Relaxed structures: BaFe2HfO6

In BaFe2HfO6, every Fe atom was replaced by Al, Ti or Mn. Each began in the structure of BaFe2HfO6, and the atoms and the lattice relaxed within its symmetry.

BaAl2HfO6 (R3), held on the lattice of BaFe2HfO6, relaxed in PBE (VASP):
{"group": "R3", "cell": {"a": 5.495, "c": 14.557}, "sites": [["Al", "3a", 0, 0, 0.2369], ["Al", "3a", 0, 0, 0.7403], ["Ba", "3a", 0, 0, 0.9876], ["Hf", "3a", 0, 0, 0.4544], ["O", "9b", 0.0152, 0.4748, 0.0193], ["O", "9b", 0.0402, 0.6848, 0.841]]}
